Trigonal Zr10AlSi6Sn from first principles

Zr10AlSi6Sn was derived from Zr10AlPb6Sn (P-31m; itself made from Zr5AlPb3 by substitution) by replacing Pb by Si.

How was it computed?
The geometry is from r2SCAN (VASP, 450 eV cutoff) under symmetry constraints. Values from PBEsol (GPAW) and the machine-learned potential SevenNet-l3i5 follow a separate relaxation.

Computing times, on virtual CPUs of a shared Intel Xeon server
Method | k-points | One run
r2SCAN (VASP) | 4×4×5 | not given
PBEsol (GPAW) | 4×4×5 | 4.6 min on 8 CPUs
SevenNet-l3i5 | n/a | 1.1 s on 1 CPU
One run is the wall time to compute the 18-atom cell from scratch, at fixed geometry with those k-points, plus any analysis of its bands, orbitals and charges, which differs between methods.

The density of states is a broadened average over interpolated bands, and can be 20% or more from the value at the Fermi level itself.

Where are the atoms?
The crystal is trigonal (P-31m). Its primitive cell in extended XYZ format, in Å:
18
Lattice="4.1591 0 7.2038 4.1591 0 -7.2038 0 5.7 0" pbc="T T T"
Al 0 2.85 0
Zr 4.159 2.85 -2.401
Zr 4.159 2.85 2.401
Zr 4.159 0 2.401
Zr 4.159 0 -2.401
Zr 2.974 1.485 5.151
Zr 2.974 1.485 -5.151
Zr 2.37 1.485 0
Zr 1.185 4.215 2.052
Zr 1.185 4.215 -2.052
Zr 5.948 4.215 0
Sn 0 0 0
Si 1.597 1.414 2.767
Si 1.597 1.414 -2.767
Si 5.124 1.414 0
Si 2.562 4.286 4.437
Si 2.562 4.286 -4.437
Si 3.194 4.286 0

What does the calculation predict?
Property | r2SCAN | PBEsol | SevenNet-l3i5
Formation energy (eV/atom) | −0.710 | −0.759 | −0.675
Volume per atom (Å³) | 18.98 | 18.41 | 18.94
Bulk modulus (GPa) | n/a | n/a | 122
Density of states within 0.4 eV of E_F (states/eV per atom) | 0.56 | 0.60 | n/a

It has no band gap in r2SCAN, and the states at the Fermi level are mainly Zr d.

What is known of its stability?
At 0 K, SevenNet-l3i5 finds no imaginary vibration in a supercell of 36 atoms.